Crystal record: LiAlSiS4 (I-4)

This crystal was derived from AgAlSiS4 (I-4) by replacing Ag by Li.

How was it computed?
VASP relaxed the cell in HSE06, with PBE PAW potentials (Li_sv, Al, Si, S), a 520 eV cutoff, Gaussian smearing of 0.02 eV, 25% exact exchange screened at 0.2 1/Å, and energies, forces and stresses corrected to twice the k-points along each axis by r2SCAN's change. A copy was also relaxed with r2SCAN (VASP) and the machine-learned potential PET-OMAD-S.

Computing times, on virtual CPUs of a shared Intel Xeon server
Method | k-points | One run
HSE06 (VASP) | 3×3×3 | not given
r2SCAN (VASP) | 6×6×6 | not given
TPSS (Quantum ESPRESSO) | 6×6×6 | 6.9 min on 6 CPUs
MS0 (VASP) | 6×6×6 | not given
DD-RSH-CAM (VASP) | 4×4×4 | not given
PET-OMAD-S | n/a | under 1 s on 1 CPU
One run is the wall time to compute the 7-atom cell from scratch, at fixed geometry with those k-points, plus any analysis of its bands, orbitals and charges, which differs between methods. One run of DD-RSH-CAM (VASP) leaves out the run for its permittivity. Semilocal runs correct the energies, forces and stresses of HSE06 (VASP) for a coarse k-mesh, and a single run's time leaves them out.

The formation energy's elemental references include the S8 molecule. The HSE06 k-mesh is coarse, which can put its gap about 0.05 eV off.

Where are the atoms?
data_LiAlSiS4
_symmetry_space_group_name_H-M 'I-4'
_symmetry_Int_Tables_number 82
_cell_length_a 5.688
_cell_length_b 5.688
_cell_length_c 9.213
_cell_angle_alpha 90
_cell_angle_beta 90
_cell_angle_gamma 90
loop_
_atom_site_label
_atom_site_fract_x
_atom_site_fract_y
_atom_site_fract_z
Al1 0 0 0.5
Si1 0.5 0 0.25
S1 0.2878 0.2403 0.1318
Li1 0 0 0

What does the calculation predict?
Method | Band gap (eV) | Formation energy (eV/atom) | Volume per atom (Å³) | Bulk modulus (GPa)
HSE06 | 4.56 | −1.111 | 21.29 | n/a
r2SCAN | 3.88 | −1.183 | 21.22 | n/a
PET-OMAD-S | n/a | −1.023 | 20.91 | 31

In HSE06 the gap is indirect; the conduction edge is mainly Si p and S p.

What is known of its stability?
At 0 K, PET-OMAD-S finds no imaginary vibration in a supercell of 56 atoms.